Relaxed structures: Pb3SnSe2Te2

In Pb3SnSe2Te2, every Pb atom was replaced by Mg, Zn, Ge or Hg. Each began in the structure of Pb3SnSe2Te2, and the atoms and the lattice relaxed within its symmetry.

Mg3SnSe2Te2 (P4/mmm), unstable to distortion according to a learned potential, relaxed in PBEsol (VASP):
{"group": "P4/mmm", "cell": {"a": 4.169, "c": 11.457}, "sites": [["Mg", "1b", 0, 0, 0.5], ["Mg", "2h", 0.5, 0.5, 0.2535], ["Se", "2g", 0, 0, 0.2581], ["Sn", "1a", 0, 0, 0], ["Te", "1c", 0.5, 0.5, 0], ["Te", "1d", 0.5, 0.5, 0.5]]}

Zn3SnSe2Te2 (P4/mmm), unstable to distortion according to a learned potential, relaxed in PBEsol (VASP):
{"group": "P4/mmm", "cell": {"a": 4.085, "c": 10.951}, "sites": [["Se", "2g", 0, 0, 0.259], ["Sn", "1a", 0, 0, 0], ["Te", "1c", 0.5, 0.5, 0], ["Te", "1d", 0.5, 0.5, 0.5], ["Zn", "1b", 0, 0, 0.5], ["Zn", "2h", 0.5, 0.5, 0.2557]]}

Ge3SnSe2Te2 (P4/mmm), unstable to distortion according to a learned potential, relaxed in PBEsol (VASP):
{"group": "P4/mmm", "cell": {"a": 4.16, "c": 11.651}, "sites": [["Ge", "1b", 0, 0, 0.5], ["Ge", "2h", 0.5, 0.5, 0.2538], ["Se", "2g", 0, 0, 0.2573], ["Sn", "1a", 0, 0, 0], ["Te", "1c", 0.5, 0.5, 0], ["Te", "1d", 0.5, 0.5, 0.5]]}

Hg3SnSe2Te2 (P4/mmm), unstable to distortion according to a learned potential, relaxed in PBEsol (VASP):
{"group": "P4/mmm", "cell": {"a": 4.207, "c": 11.714}, "sites": [["Hg", "1b", 0, 0, 0.5], ["Hg", "2h", 0.5, 0.5, 0.2515], ["Se", "2g", 0, 0, 0.2442], ["Sn", "1a", 0, 0, 0], ["Te", "1c", 0.5, 0.5, 0], ["Te", "1d", 0.5, 0.5, 0.5]]}

Hg3SnSe2Te2 (P4/mmm), held on the lattice of Pb3SnSe2Te2, relaxed in r2SCAN (VASP):
{"group": "P4/mmm", "cell": {"a": 4.463, "c": 12.709}, "sites": [["Hg", "1b", 0, 0, 0.5], ["Hg", "2h", 0.5, 0.5, 0.2493], ["Se", "2g", 0, 0, 0.2324], ["Sn", "1a", 0, 0, 0], ["Te", "1c", 0.5, 0.5, 0], ["Te", "1d", 0.5, 0.5, 0.5]]}

Hg3SnSe2Te2 (P4/mmm), held on the lattice of Pb3SnSe2Te2, relaxed in PBEsol (VASP):
{"group": "P4/mmm", "cell": {"a": 4.405, "c": 12.541}, "sites": [["Hg", "1b", 0, 0, 0.5], ["Hg", "2h", 0.5, 0.5, 0.2492], ["Se", "2g", 0, 0, 0.2361], ["Sn", "1a", 0, 0, 0], ["Te", "1c", 0.5, 0.5, 0], ["Te", "1d", 0.5, 0.5, 0.5]]}
